Relaxed structures: RbLiCdSe2

In RbLiCdSe2, every Cd atom was replaced by Mg, Co, Cu or Hg. Each began in the structure of RbLiCdSe2, and the atoms and the lattice relaxed within its symmetry.

RbLiCdSe2 (I-4m2), relaxed in vdW-DF3-opt2 (Quantum ESPRESSO):
{"group": "I-4m2", "cell": {"a": 4.314, "c": 14.216}, "sites": [["Cd", "2d", 0, 0.5, 0.75], ["Li", "2c", 0, 0.5, 0.25], ["Rb", "2a", 0, 0, 0], ["Se", "4e", 0, 0, 0.3609]]}

RbLiCdSe2 (I-4m2), relaxed in LDA (SIESTA):
{"group": "I-4m2", "cell": {"a": 4.231, "c": 13.852}, "sites": [["Cd", "2d", 0, 0.5, 0.75], ["Li", "2c", 0, 0.5, 0.25], ["Rb", "2a", 0, 0, 0], ["Se", "4e", 0, 0, 0.3635]]}

RbLiMgSe2 (I-4m2), relaxed in PBEsol (VASP):
{"group": "I-4m2", "cell": {"a": 4.267, "c": 14.045}, "sites": [["Li", "2c", 0, 0.5, 0.25], ["Mg", "2d", 0, 0.5, 0.75], ["Rb", "2a", 0, 0, 0], ["Se", "4e", 0, 0, 0.3533]]}

RbLiHgSe2 (I-4m2), relaxed in vdW-DF3-opt2 (Quantum ESPRESSO):
{"group": "I-4m2", "cell": {"a": 4.329, "c": 14.178}, "sites": [["Hg", "2d", 0, 0.5, 0.75], ["Li", "2c", 0, 0.5, 0.25], ["Rb", "2a", 0, 0, 0], ["Se", "4e", 0, 0, 0.3643]]}

RbLiHgSe2 (I-4m2), relaxed in r2SCAN (GPAW):
{"group": "I-4m2", "cell": {"a": 4.358, "c": 14.392}, "sites": [["Hg", "2d", 0, 0.5, 0.75], ["Li", "2c", 0, 0.5, 0.25], ["Rb", "2a", 0, 0, 0], ["Se", "4e", 0, 0, 0.3606]]}

RbLiHgSe2 (I-4m2), relaxed in LDA (SIESTA):
{"group": "I-4m2", "cell": {"a": 4.232, "c": 13.778}, "sites": [["Hg", "2d", 0, 0.5, 0.75], ["Li", "2c", 0, 0.5, 0.25], ["Rb", "2a", 0, 0, 0], ["Se", "4e", 0, 0, 0.3675]]}

RbLiCoSe2 (I-4m2), held on the lattice of RbLiCdSe2, spin-polarized, relaxed in PBEsol (VASP):
{"group": "I-4m2", "cell": {"a": 4.297, "c": 14.181}, "sites": [["Co", "2d", 0, 0.5, 0.75], ["Li", "2c", 0, 0.5, 0.25], ["Rb", "2a", 0, 0, 0], ["Se", "4e", 0, 0, 0.3397]]}
